Relaxed structures: RhCuAl2

In RhCuAl2, every Al atom was replaced by Ti, Ag or In. Each began in the structure of RhCuAl2, and the atoms and the lattice relaxed within its symmetry.

RhCuTi2 (P4/mmm), held on the lattice of RhCuAl2, relaxed in PBEsol:
{"group": "P4/mmm", "cell": {"a": 2.962, "c": 5.941}, "sites": [["Cu", "1c", 0.5, 0.5, 0], ["Rh", "1d", 0.5, 0.5, 0.5], ["Ti", "2g", 0, 0, 0.2433]]}
